Relaxed structures: TaNb2CN2

The amount of Hf in TaNb2CN2 was varied, by putting it in place of one Nb atom in cells of 30 and 12 atoms. In each cell the atoms and the lattice relaxed.

Hf substituting for Nb in TaNb2CN2 (Immm), 10% Hf, relaxed in PBE (VASP):
30
Lattice="4.717 2.2202 -4.7423 4.717 2.2202 4.7423 6.2933 -4.4488 0" pbc="T T T"
Nb 9.45 -2.203 -3.259
N 6.274 -0.027 -3.199
N 9.424 0.022 -3.171
Nb 6.305 2.15 -3.225
N 7.878 -2.214 -1.57
N 11.009 -2.227 -1.571
N 7.862 2.219 -1.586
Nb 4.713 0.008 -1.487
Nb 7.863 0.039 -1.514
Nb 11.009 -0.006 -1.51
C 6.306 -4.441 0.002
Ta 6.292 -2.226 0.041
Ta 9.402 -2.225 -0.027
C 3.145 -0.002 0.013
C 6.279 -0.011 0.002
C 9.441 0.001 0
C 12.578 -0.013 0
Ta 6.317 2.206 -0.015
Ta 9.408 2.231 -0.015
N 11.028 -2.205 1.543
Nb 7.851 -0.029 1.483
Nb 4.703 0.067 1.517
N 7.877 -2.254 1.571
Hf 11.009 -0.006 1.603
N 7.862 2.219 1.578
Nb 9.438 -2.271 3.228
N 6.293 -0.005 3.171
N 9.423 -0.018 3.172
Nb 6.295 2.209 3.255
Ta 7.899 -0.007 4.715

Hf substituting for Nb in TaNb2CN2 (Immm), 25% Hf, relaxed in PBE (VASP):
12
Lattice="3.1597 4.4418 0 3.1549 -4.4384 0 -1.5798 -2.2209 -4.7757" pbc="T T T"
C 1.593 -2.218 -4.76
C 4.72 -2.219 -4.76
Nb -0.001 -2.22 -3.315
Hf 3.156 -2.218 -3.159
N 0.003 -0.007 -3.206
N 3.154 0.009 -3.206
N 1.551 -2.223 -1.61
N 1.607 2.225 -1.61
Nb 1.579 0.001 -1.493
Nb 4.736 0.003 -1.462
Ta 3.158 2.222 -0.06
Ta 3.156 -2.218 -0.012
